Relaxed structures: Ta8Zn

In Ta8Zn, every Zn atom was replaced by Li, Mg, Cd or Hg. Each began in the structure of Ta8Zn, and the atoms and the lattice relaxed within its symmetry.

Ta8Zn (I4/mmm), relaxed in PBEsol (GPAW):
{"group": "I4/mmm", "cell": {"a": 9.598, "c": 3.389}, "sites": [["Ta", "8h", 0.1654, 0.1654, 0.5], ["Ta", "8i", 0, 0.3311, 0], ["Zn", "2a", 0, 0, 0]]}

Ta8Li (I4/mmm), relaxed in PBEsol (GPAW):
{"group": "I4/mmm", "cell": {"a": 9.613, "c": 3.379}, "sites": [["Li", "2a", 0, 0, 0], ["Ta", "8h", 0.1658, 0.1658, 0.5], ["Ta", "8i", 0, 0.3313, 0]]}

Ta8Mg (I4/mmm), relaxed in PBEsol (GPAW):
{"group": "I4/mmm", "cell": {"a": 9.773, "c": 3.373}, "sites": [["Mg", "2a", 0, 0, 0], ["Ta", "8h", 0.1705, 0.1705, 0.5], ["Ta", "8i", 0, 0.3334, 0]]}

Ta8Cd (I4/mmm), relaxed in PBEsol (GPAW):
{"group": "I4/mmm", "cell": {"a": 9.725, "c": 3.406}, "sites": [["Cd", "2a", 0, 0, 0], ["Ta", "8h", 0.1701, 0.1701, 0.5], ["Ta", "8i", 0, 0.3331, 0]]}

Ta8Hg (I4/mmm), relaxed in PBEsol (GPAW):
{"group": "I4/mmm", "cell": {"a": 9.708, "c": 3.423}, "sites": [["Hg", "2a", 0, 0, 0], ["Ta", "8h", 0.1703, 0.1703, 0.5], ["Ta", "8i", 0, 0.3332, 0]]}

Ta8Hg (I4/mmm), held on the lattice of Ta8Zn, relaxed in r2SCAN (VASP):
{"group": "I4/mmm", "cell": {"a": 9.647, "c": 3.428}, "sites": [["Hg", "2a", 0, 0, 0], ["Ta", "8h", 0.17, 0.17, 0.5], ["Ta", "8i", 0, 0.3332, 0]]}

Ta8Hg (I4/mmm), held on the lattice of Ta8Zn, relaxed in PBEsol (GPAW):
{"group": "I4/mmm", "cell": {"a": 9.598, "c": 3.389}, "sites": [["Hg", "2a", 0, 0, 0], ["Ta", "8h", 0.1699, 0.1699, 0.5], ["Ta", "8i", 0, 0.3329, 0]]}
